Orthorhombic Ba2Cu2S3O from first principles

Ba2Cu2S3O was modelled from BaCuO2 (P4/mmm) by replacing 75% of the O by S in an ordered pattern.

r2SCAN: meta-GGA DFT, gave the structure
HSE06: hybrid DFT, relaxed for itself
PBEsol: plane-wave DFT, relaxed for itself

Computing times, on virtual CPUs of a shared AMD EPYC server
Method | k-points | One run
r2SCAN | 9×9×9 | 2 min on 1 CPU
PBEsol | 9×9×9 | 91 s on 1 CPU
HSE06 | 7×7×7 | 53 s on 8 CPUs
HSE12s | 7×7×7 | 54 s on 8 CPUs
One run is the wall time to compute the 8-atom cell from scratch, at fixed geometry with those k-points, plus any analysis of its bands, orbitals and charges, which differs between methods.

A machine-learned potential finds that this structure, once disturbed, distorts and gains at least 52 meV per atom. The formation energy's elemental references include the S8 molecule. HSE06 tends to make a metal's bands too wide and its moments too large, so a GGA is often nearer to measurement. The density of states is a broadened average over interpolated bands, and can be 20% or more from the value at the Fermi level itself.

The crystal is orthorhombic (Fmmm). Its primitive cell in JSON:
{"lattice_angstrom": [[4.5699, 0.0, 4.3026], [0.0, 4.5185, 4.3026], [-4.5699, 0.0, 4.3026]], "species": ["S", "S", "S", "O", "Cu", "Cu", "Ba", "Ba"], "fractional": [[0.0, 0.5, 0.0], [0.5, 0.5, 0.5], [0.5, 0.0, 0.0], [0.0, 0.0, 0.5], [0.2191, 0.5619, 0.7191], [0.7809, 0.4381, 0.2809], [0.0, 0.0, 0.0], [0.5, 0.0, 0.5]]}

Property | r2SCAN | HSE06 | PBEsol
Formation energy (eV/atom) | −1.303 | −1.164 | −1.165
Volume per atom (Å³) | 22.21 | 22.22 | 21.36
Bulk modulus (GPa) | 62 | 60 | 65
Density of states within 0.4 eV of E_F (states/eV per atom) | 0.32 | 0.25 | 0.33
Shear modulus (GPa) | 27 | 19 | 27
Debye temperature from elasticity (K) | 281 | 240 | 277

It has no band gap in r2SCAN, and the states at the Fermi level are mainly S p and Cu d. It has none in HSE06 or HSE12s either.

At 0 K, PBEsol finds it unstable, with imaginary vibration at the zone centre (down to 102i cm⁻¹).